Crystal record: Mo10Fe4Al (Amm2)

The starting structure is that of Nb2Al (P42/mnm), with the Al on one of its sites replaced by Fe, and Nb replaced by Mo.

Method
VASP relaxed the atoms and the lattice in PBE, with PBE PAW potentials (Al, Fe_pv, Mo_pv), a 520 eV cutoff, Gaussian smearing of 0.1 eV and 3×3×6 k-points along the computed cell's own vectors. The spins are collinear and spin–orbit coupling is left out, so no moment has an orbital part. An atom's moment is the part within a sphere round it, so the atoms' moments needn't add up to the cell's. In a test, such moments on V to Ni lay typically 0.2 to 0.4 μB from measured ordered moments. In a test, a search of spin orders like the one below ended with antiparallel spins for three in four known antiferromagnets, and with parallel ones for seven in eight ferromagnets.

Computing times, on virtual CPUs of a shared Intel Xeon server
Method | k-points | Work | Runs | Total CPU time
PBE (VASP) | 3×3×6 | 1 cell of 30 atoms, relaxed | 8 | 11 h
A total includes any relaxation, mostly from another method's geometry, and further runs for band edges, spin states, other properties or references, whose cells and meshes can differ.

The relaxed crystal lies within 0.1 Å of the higher symmetry P42/mnm. In a test of crystals so near a higher symmetry, about one in twenty had stopped over 1 meV per atom short of its minimum. The PBE formation energy is against the pure elements, each relaxed by the same method, and has no fitted corrections. In a test on known compounds, such values lay typically 0.05 eV per atom from measured enthalpies, and over 0.18 in one case of ten. It doesn't show whether the crystal is stable against other compounds.

Results
Property | Method and value
Net spin moment of the 30-atom cell | PBE gives 6.41 μB
Formation energy | PBE gives −0.020 eV/atom
Volume | PBE gives 14.32 Å³ per atom

In PBE the state given has antiparallel spins that don't cancel, and no gap or one of under 0.1 eV. Its spins started with sizes of 3 μB on Fe. The crystal was first relaxed from a start with parallel spins, and two other patterns of signs were then tried at that geometry. The lower lay 2 meV per atom of Fe below the first state, so it was relaxed in its turn and is the one given. The first had parallel spins, with a net moment of 11.68 μB for this cell. So small a difference leaves the true order open. The relaxation kept the symmetry of the atoms and their starting spins. Any distortions of under 0.02 Å were then averaged out. The crystal started in the space group P42/mnm and ended in Amm2. That change may belong to this one state at 0 K, and need not be seen in a sample.

Structure
The crystal is orthorhombic (Amm2). Its 30-atom cell in POSCAR format:
Mo10Fe4Al
1.0
9.3547 -0.002 0
-0.002 9.3547 0
0 0 4.9107
Al Fe Mo
2 8 20
Direct
0.0012 0.9988 0
0.5006 0.4994 0.5
0.9327 0.2561 0
0.2427 0.4328 0.5
0.7579 0.5693 0.5
0.0666 0.7413 0
0.4307 0.2421 0.5
0.5672 0.7573 0.5
0.2587 0.9334 0
0.7439 0.0673 0
0.3966 0.3975 0
0.1032 0.8968 0.5
0.8972 0.1028 0.5
0.6025 0.6034 0
0.464 0.129 0
0.3721 0.9624 0.5
0.628 0.0383 0.5
0.537 0.872 0
0.9617 0.372 0.5
0.0376 0.6279 0.5
0.128 0.463 0
0.871 0.536 0
0.1832 0.1849 0.2505
0.3161 0.6839 0.7504
0.6849 0.3151 0.7503
0.8151 0.8168 0.2505
0.6849 0.3151 0.2497
0.3161 0.6839 0.2496
0.1832 0.1849 0.7495
0.8151 0.8168 0.7495

Spin moments in μB, in the same order of atoms:
PBE: 0.00 −0.02 1.57 1.54 1.55 −1.41 1.55 1.54 −1.41 1.57 −0.06 −0.04 −0.06 −0.06 −0.03 0.01 0.01 0.07 0.01 0.01 0.07 −0.03 −0.01 0.02 0.02 −0.01 0.02 0.02 −0.01 −0.01